Computed properties of AuMnC2O6 (R-3)

AuMnC2O6 was built from AuFeC2O6 (R-3; itself made from MnCO3 by substitution) by replacing Fe by Ru, then replacing Ru by Mn.

Structure relaxed by LDA in the program VASP. Relaxed separately: the machine-learned potential PET-OMat-S.

Computing times, on virtual CPUs of a shared server
Method | k-points | One run
LDA (VASP) | 8×8×8 | 3.7 min on 4 CPUs
PET-OMat-S | n/a | under 1 s on 1 CPU
One run is the wall time to compute the 10-atom cell from scratch, at fixed geometry with those k-points, plus any analysis of its bands, orbitals and charges, which differs between methods.

A machine-learned potential finds that this structure, once disturbed, distorts and gains at least 32 meV per atom. The density of states is a broadened average over interpolated bands, and can be 20% or more from the value at the Fermi level itself. LDA often misses the gap of magnetic compounds like this one. The formation energy's elemental references include diamond-cubic C and antiferromagnetic fcc Mn. Bulk AuMnC2O6 was computed with parallel spins. At its relaxed geometry under LDA, one antiparallel start ends within 15 meV per magnetic atom, so the true order is left open.

The crystal is trigonal (R-3). Its primitive cell in POSCAR format:
AuMnC2O6
1.0
2.3707 1.3687 5.2411
-2.3707 1.3687 5.2411
0 -2.7374 5.2411
C O Mn Au
2 6 1 1
Direct
0.2381 0.2381 0.2381
0.7619 0.7619 0.7619
0.4905 0.9508 0.2763
0.2763 0.4905 0.9508
0.9508 0.2763 0.4905
0.5095 0.0492 0.7237
0.7237 0.5095 0.0492
0.0492 0.7237 0.5095
0.5 0.5 0.5
0 0 0

At 0 K, PET-OMat-S finds it unstable, with imaginary vibration at the zone centre (down to 108i cm⁻¹).

Property | LDA | PET-OMat-S
Formation energy (eV/atom) | −1.268 | n/a
Spin moment per atom (μB) | 0.40 | n/a
Volume per atom (Å³) | 10.20 | 11.47
Density of states at E_F (states/eV per atom) | 0.40 | n/a

It has no band gap in LDA, and the states at the Fermi level are mainly Mn d and O p.